Computed properties of Ni2Cu2N (P4/mmm)

This crystal was derived from Cr2Fe2N (P4/mmm; itself made from Mn4N by substitution) by replacing Cr by Ni, then replacing Fe by Cu.

The geometry is from PBEsol (420 eV cutoff) under symmetry constraints. Single-point runs followed with the hybrid HSE06. Values from the machine-learned potential SevenNet-0 and r2SCAN follow a separate relaxation.

Computing times, on virtual CPUs of a shared Intel Xeon (Granite Rapids) server
Method | k-points | One run
PBEsol | 11×11×11 | 3.2 min on 1 CPU
r2SCAN | 11×11×11 | 79 s on 2 CPUs
HSE06 | 6×6×6 | 1.8 min on 6 CPUs
SevenNet-0 | n/a | under 1 s on 1 CPU
One run is the wall time to compute the 5-atom cell from scratch, at fixed geometry with those k-points, plus any analysis of its bands, orbitals and charges, which differs between methods.

The density of states is a broadened average over interpolated bands, and can be 20% or more from the value at the Fermi level itself. The orbitals' densities at the program's own Fermi level add up to more than the PBEsol density of states. Two such values in three are over 10% too low, and some by half. The spins were started parallel, and another order may lie lower.

The crystal is tetragonal (P4/mmm). Its primitive cell in JSON:
{"lattice_angstrom": [[2.666, 0.0, 2.666], [2.666, 0.0, -2.666], [0.0, 3.6413, 0.0]], "species": ["N", "Ni", "Ni", "Cu", "Cu"], "fractional": [[0.5, 0.5, 0.5], [0.0, 0.0, 0.0], [0.5, 0.5, 0.0], [0.5, 0.0, 0.5], [0.0, 0.5, 0.5]]}

Property | PBEsol | HSE06 | SevenNet-0 | r2SCAN
Formation energy (eV/atom) | 0.192 | n/a | 0.258 | 0.210
Spin moment per atom (μB) | 0.06 | 0.19 | n/a | 0.14
Volume per atom (Å³) | 10.35 | n/a | 10.67 | 10.54
Bulk modulus (GPa) | n/a | n/a | 215 | n/a
Density of states at E_F (states/eV per atom) | 0.66 | n/a | n/a | 0.41
Highest phonon at Γ (cm⁻¹) | 700 | n/a | 719 | n/a

It has no band gap in PBEsol, and the states at the Fermi level are mainly Ni d.

At 0 K, PBEsol finds no imaginary vibration at the zone centre. In PBEsol it is unstable against its elements.